Relaxed structures: YSi

In YSi, every Si atom was replaced by Pd or Au. Each began in the structure of YSi, and the atoms and the lattice relaxed within its symmetry.

YSi (Cmcm), relaxed in vdW-DF-cx (Quantum ESPRESSO):
{"group": "Cmcm", "cell": {"a": 4.241, "b": 10.482, "c": 3.812}, "sites": [["Si", "4c", 0, 0.4233, 0.75], ["Y", "4c", 0, 0.1407, 0.75]]}

YSi (Cmcm), relaxed in rMS-RPBEl (VASP):
{"group": "Cmcm", "cell": {"a": 4.298, "b": 10.597, "c": 3.84}, "sites": [["Si", "4c", 0, 0.4248, 0.75], ["Y", "4c", 0, 0.1407, 0.75]]}

YSi (Cmcm), relaxed in HSE12 (our DFT code):
{"group": "Cmcm", "cell": {"a": 4.283, "b": 10.518, "c": 3.818}, "sites": [["Si", "4c", 0, 0.4241, 0.75], ["Y", "4c", 0, 0.1398, 0.75]]}

YPd (Cmcm), relaxed in r2SCAN (our DFT code):
{"group": "Cmcm", "cell": {"a": 3.711, "b": 10.514, "c": 4.571}, "sites": [["Pd", "4c", 0, 0.4146, 0.25], ["Y", "4c", 0, 0.1371, 0.25]]}

YPd (Cmcm), relaxed in vdW-DF-cx (Quantum ESPRESSO):
{"group": "Cmcm", "cell": {"a": 3.646, "b": 10.443, "c": 4.537}, "sites": [["Pd", "4c", 0, 0.4138, 0.25], ["Y", "4c", 0, 0.1376, 0.25]]}

YPd (Cmcm), relaxed in rMS-RPBEl (VASP):
{"group": "Cmcm", "cell": {"a": 3.734, "b": 10.557, "c": 4.584}, "sites": [["Pd", "4c", 0, 0.4166, 0.25], ["Y", "4c", 0, 0.1374, 0.25]]}

YAu (Cmcm), relaxed in vdW-DF-cx (Quantum ESPRESSO):
{"group": "Cmcm", "cell": {"a": 3.691, "b": 10.864, "c": 4.604}, "sites": [["Au", "4c", 0, 0.4125, 0.25], ["Y", "4c", 0, 0.139, 0.25]]}

YAu (Cmcm), relaxed in rMS-RPBEl (VASP):
{"group": "Cmcm", "cell": {"a": 3.765, "b": 10.945, "c": 4.648}, "sites": [["Au", "4c", 0, 0.4147, 0.25], ["Y", "4c", 0, 0.1384, 0.25]]}

YAu (Cmcm), relaxed in HSE06 (our DFT code):
{"group": "Cmcm", "cell": {"a": 3.723, "b": 10.97, "c": 4.698}, "sites": [["Au", "4c", 0, 0.4145, 0.25], ["Y", "4c", 0, 0.1383, 0.25]]}

YAu (Cmcm), relaxed in HSE12 (our DFT code):
{"group": "Cmcm", "cell": {"a": 3.689, "b": 11.022, "c": 4.714}, "sites": [["Au", "4c", 0, 0.415, 0.25], ["Y", "4c", 0, 0.1384, 0.25]]}
